Computed properties of K4I3Cl (Im-3m)

This crystal was built from CsCl (Pm-3m) by replacing 75% of the Cl by Br in an ordered pattern, then replacing Cs by K, then replacing Br by I.

Method
Our DFT code relaxed the cell in PBEsol, with our DFT code's soft PAW datasets, plane waves to 420 eV, Gaussian smearing of 0.02 eV. That geometry also served for the hybrid PBE0 (VASP). A copy was also relaxed with the machine-learned potential PET-OMat-S.

Computing times, on virtual CPUs of a shared Intel Xeon (Granite Rapids) server
Method | k-points | One run
PBEsol (our DFT code) | 5×5×5 | 31 s on 1 CPU
r2SCAN (our DFT code) | 5×5×5 | 18 s on 1 CPU
PBE0 (VASP) | 3×3×3 | not given
PET-OMat-S | n/a | under 1 s on 1 CPU
One run is the wall time to compute the 8-atom cell from scratch, at fixed geometry with those k-points, plus any analysis of its bands, orbitals and charges, which differs between methods.

A machine-learned potential finds that this structure, once disturbed, distorts and gains at least 79 meV per atom. Spin-orbit coupling is left out of the properties listed below, though the crystal holds I. The formation energy's elemental references include the I2 molecule.

Structure
data_K4I3Cl
_symmetry_space_group_name_H-M 'Im-3m'
_symmetry_Int_Tables_number 229
_cell_length_a 8.268
_cell_length_b 8.268
_cell_length_c 8.268
_cell_angle_alpha 90
_cell_angle_beta 90
_cell_angle_gamma 90
loop_
_atom_site_label
_atom_site_fract_x
_atom_site_fract_y
_atom_site_fract_z
I1 0 0 0.5
Cl1 0 0 0
K1 0.25 0.25 0.25

Stability
At 0 K, PBEsol finds it unstable, with imaginary vibration at the zone centre (down to 48i cm⁻¹).

Properties
Property | Method and value
Band gap (eV) | PBEsol gives 3.50, PBE0 gives 5.36
Formation energy (eV/atom) | PBEsol gives −1.643, PET-OMat-S gives −1.623
Volume per atom (Å³) | PBEsol gives 35.33, PET-OMat-S gives 38.29
Bulk modulus (GPa) | PBEsol gives 16, PET-OMat-S gives 13
Harmonic-mean electron mass (m_e) | PBEsol gives 0.310
Harmonic-mean hole mass (m_e) | PBEsol gives 0.74

In PBEsol the gap is direct in this ordered cell; the valence edge is mainly I p.